Relaxed structures: YCoSi

In YCoSi, one Y atom in 8 was replaced by Sc, Ti or Hf. All runs used one cell of 24 atoms, in which the atoms and the lattice relaxed.

YCoSi (P4/nmm), relaxed in SG4 (VASP):
{"group": "P4/nmm", "origin": 2, "cell": {"a": 3.891, "c": 6.688}, "sites": [["Co", "2a", 0.25, 0.75, 0], ["Si", "2c", 0.25, 0.25, 0.813], ["Y", "2c", 0.25, 0.25, 0.3212]]}

YCoSi (P4/nmm), relaxed in HSE06 (our DFT code):
{"group": "P4/nmm", "origin": 2, "cell": {"a": 3.856, "c": 7.042}, "sites": [["Co", "2a", 0.25, 0.75, 0], ["Si", "2c", 0.25, 0.25, 0.8235], ["Y", "2c", 0.25, 0.25, 0.3105]]}

Sc substituting for Y in YCoSi (P4/nmm), 1 in 8, spin-polarized, relaxed in r2SCAN (our DFT code) (doubtful: the cells may be in different spin or electronic states, so their differences needn't come from the stated change):
{"group": "I4mm", "cell": {"a": 7.76, "c": 13.606}, "sites": [["Co", "8d", 0, 0.2488, 0.0005], ["Co", "8d", 0, 0.2513, 0.5012], ["Sc", "2a", 0, 0, 0.1462], ["Si", "2a", 0, 0, 0.4128], ["Si", "2a", 0, 0, 0.9068], ["Si", "4b", 0, 0.5, 0.4083], ["Si", "8c", 0.248, 0.248, 0.0934], ["Y", "2a", 0, 0, 0.6608], ["Y", "4b", 0, 0.5, 0.1614], ["Y", "8c", 0.2476, 0.2476, 0.3384]]}

Sc substituting for Y in YCoSi (P4/nmm), 1 in 8, spin-polarized, relaxed in PBEsol (our DFT code):
{"group": "I4mm", "cell": {"a": 7.725, "c": 13.4}, "sites": [["Co", "8d", 0, 0.2489, 0.0005], ["Co", "8d", 0, 0.2513, 0.5013], ["Sc", "2a", 0, 0, 0.1463], ["Si", "2a", 0, 0, 0.4105], ["Si", "2a", 0, 0, 0.9049], ["Si", "4b", 0, 0.5, 0.4066], ["Si", "8c", 0.2481, 0.2481, 0.0952], ["Y", "2a", 0, 0, 0.661], ["Y", "4b", 0, 0.5, 0.1618], ["Y", "8c", 0.2477, 0.2477, 0.3382]]}

Ti substituting for Y in YCoSi (P4/nmm), 1 in 8, relaxed in r2SCAN (our DFT code):
{"group": "I4mm", "cell": {"a": 7.701, "c": 13.746}, "sites": [["Co", "8d", 0, 0.247, 0.0008], ["Co", "8d", 0, 0.2541, 0.5032], ["Si", "2a", 0, 0, 0.4194], ["Si", "2a", 0, 0, 0.9032], ["Si", "4b", 0, 0.5, 0.4072], ["Si", "8c", 0.2463, 0.2463, 0.0957], ["Ti", "2a", 0, 0, 0.1253], ["Y", "2a", 0, 0, 0.6599], ["Y", "4b", 0, 0.5, 0.1621], ["Y", "8c", 0.2446, 0.2446, 0.3387]]}

Ti substituting for Y in YCoSi (P4/nmm), 1 in 8, relaxed in PBEsol (our DFT code):
{"group": "I4mm", "cell": {"a": 7.644, "c": 13.591}, "sites": [["Co", "8d", 0, 0.2473, 0.0004], ["Co", "8d", 0, 0.2545, 0.5034], ["Si", "2a", 0, 0, 0.4182], ["Si", "2a", 0, 0, 0.9021], ["Si", "4b", 0, 0.5, 0.4059], ["Si", "8c", 0.2458, 0.2458, 0.0969], ["Ti", "2a", 0, 0, 0.1286], ["Y", "2a", 0, 0, 0.6612], ["Y", "4b", 0, 0.5, 0.1642], ["Y", "8c", 0.2444, 0.2444, 0.3368]]}

Ti substituting for Y in YCoSi (P4/nmm), 1 in 8, relaxed in HSE06 (our DFT code):
{"group": "I4mm", "cell": {"a": 7.677, "c": 13.721}, "sites": [["Co", "8d", 0, 0.2463, 0.001], ["Co", "8d", 0, 0.2528, 0.5029], ["Si", "2a", 0, 0, 0.4178], ["Si", "2a", 0, 0, 0.9034], ["Si", "4b", 0, 0.5, 0.409], ["Si", "8c", 0.247, 0.247, 0.095], ["Ti", "2a", 0, 0, 0.1253], ["Y", "2a", 0, 0, 0.6593], ["Y", "4b", 0, 0.5, 0.1606], ["Y", "8c", 0.2447, 0.2447, 0.3398]]}

Hf substituting for Y in YCoSi (P4/nmm), 1 in 8, relaxed in r2SCAN (our DFT code):
{"group": "I4mm", "cell": {"a": 7.726, "c": 13.731}, "sites": [["Co", "8d", 0, 0.248, 0.0004], ["Co", "8d", 0, 0.2527, 0.502], ["Hf", "2a", 0, 0, 0.1399], ["Si", "2a", 0, 0, 0.4154], ["Si", "2a", 0, 0, 0.9043], ["Si", "4b", 0, 0.5, 0.4071], ["Si", "8c", 0.2477, 0.2477, 0.0945], ["Y", "2a", 0, 0, 0.6594], ["Y", "4b", 0, 0.5, 0.1616], ["Y", "8c", 0.2459, 0.2459, 0.3389]]}

Hf substituting for Y in YCoSi (P4/nmm), 1 in 8, relaxed in PBEsol (our DFT code):
{"group": "I4mm", "cell": {"a": 7.724, "c": 13.312}, "sites": [["Co", "8d", 0, 0.2474, 0.0004], ["Co", "8d", 0, 0.2517, 0.5018], ["Hf", "2a", 0, 0, 0.1461], ["Si", "2a", 0, 0, 0.4096], ["Si", "2a", 0, 0, 0.9025], ["Si", "4b", 0, 0.5, 0.4059], ["Si", "8c", 0.2473, 0.2473, 0.0966], ["Y", "2a", 0, 0, 0.661], ["Y", "4b", 0, 0.5, 0.1628], ["Y", "8c", 0.2467, 0.2467, 0.3371]]}

Hf substituting for Y in YCoSi (P4/nmm), 1 in 8, relaxed in SG4 (VASP):
{"group": "I4mm", "cell": {"a": 7.691, "c": 13.462}, "sites": [["Co", "8d", 0, 0.2478, 0.0005], ["Co", "8d", 0, 0.2522, 0.5018], ["Hf", "2a", 0, 0, 0.1448], ["Si", "2a", 0, 0, 0.4113], ["Si", "2a", 0, 0, 0.9029], ["Si", "4b", 0, 0.5, 0.4058], ["Si", "8c", 0.2475, 0.2475, 0.0963], ["Y", "2a", 0, 0, 0.6614], ["Y", "4b", 0, 0.5, 0.1634], ["Y", "8c", 0.2465, 0.2465, 0.3368]]}

Hf substituting for Y in YCoSi (P4/nmm), 1 in 8, relaxed in HSE06 (our DFT code):
{"group": "I4mm", "cell": {"a": 7.7, "c": 13.728}, "sites": [["Co", "8d", 0, 0.2476, 0.0005], ["Co", "8d", 0, 0.2515, 0.5017], ["Hf", "2a", 0, 0, 0.141], ["Si", "2a", 0, 0, 0.4138], ["Si", "2a", 0, 0, 0.9045], ["Si", "4b", 0, 0.5, 0.4087], ["Si", "8c", 0.2482, 0.2482, 0.0936], ["Y", "2a", 0, 0, 0.6582], ["Y", "4b", 0, 0.5, 0.1597], ["Y", "8c", 0.2465, 0.2465, 0.3406]]}
